Relaxed structures: SnGeSTe

The amount of P in SnGeSTe was varied, by putting it in place of one S atom in cells of 28 and 16 atoms. In each cell the atoms and the lattice relaxed.

P substituting for S in SnGeSTe (R3m), 14.3% P, relaxed in r2SCAN (VASP):
{"group": "R3", "cell": {"a": 10.779, "c": 22.346}, "sites": [["Ge", "3a", 0, 0, 0.6381], ["Ge", "9b", 0.045, 0.2283, 0.3097], ["Ge", "9b", 0.1431, 0.7171, 0.64], ["P", "3a", 0, 0, 0.3912], ["S", "9b", 0.0469, 0.2372, 0.067], ["S", "9b", 0.1444, 0.7153, 0.4], ["Sn", "3a", 0, 0, 0.1263], ["Sn", "9b", 0.0479, 0.2387, 0.7927], ["Sn", "9b", 0.1486, 0.7115, 0.1233], ["Te", "3a", 0, 0, 0.9072], ["Te", "9b", 0.0464, 0.2386, 0.5726], ["Te", "9b", 0.1428, 0.7134, 0.9071]]}

P substituting for S in SnGeSTe (R3m), 14.3% P, relaxed in PBE (VASP):
{"group": "R3", "cell": {"a": 10.902, "c": 21.879}, "sites": [["Ge", "3a", 0, 0, 0.069], ["Ge", "9b", 0.0449, 0.2271, 0.7403], ["Ge", "9b", 0.1432, 0.7171, 0.0707], ["P", "3a", 0, 0, 0.8188], ["S", "9b", 0.0471, 0.2372, 0.4932], ["S", "9b", 0.1433, 0.7143, 0.8265], ["Sn", "3a", 0, 0, 0.5555], ["Sn", "9b", 0.0474, 0.2387, 0.222], ["Sn", "9b", 0.1482, 0.7114, 0.5534], ["Te", "3a", 0, 0, 0.3347], ["Te", "9b", 0.046, 0.2384, 0.0004], ["Te", "9b", 0.1425, 0.7137, 0.3343]]}

P substituting for S in SnGeSTe (R3m), 25% P, relaxed in r2SCAN (VASP) (doubtful):
{"group": "R3m", "cell": {"a": 8.131, "c": 21.946}, "sites": [["Ge", "3a", 0, 0, 0.5018], ["Ge", "9b", 0.0054, 0.5027, 0.5005], ["P", "3a", 0, 0, 0.7487], ["S", "9b", 0.0009, 0.5004, 0.7436], ["Sn", "3a", 0, 0, 0.0161], ["Sn", "9b", 0.1702, 0.3403, 0.3512], ["Te", "3a", 0, 0, 0.2365], ["Te", "9b", 0.0001, 0.5001, 0.237]]}

P substituting for S in SnGeSTe (R3m), 25% P, relaxed in PBE (VASP):
{"group": "R3m", "cell": {"a": 8.244, "c": 21.281}, "sites": [["Ge", "3a", 0, 0, 0.4992], ["Ge", "9b", 0.0069, 0.5034, 0.4975], ["P", "3a", 0, 0, 0.7512], ["S", "9b", 0.0002, 0.5001, 0.7464], ["Sn", "3a", 0, 0, 0.0152], ["Sn", "9b", 0.1697, 0.3394, 0.3494], ["Te", "3a", 0, 0, 0.2386], ["Te", "9b", 0.0001, 0.5001, 0.2387]]}
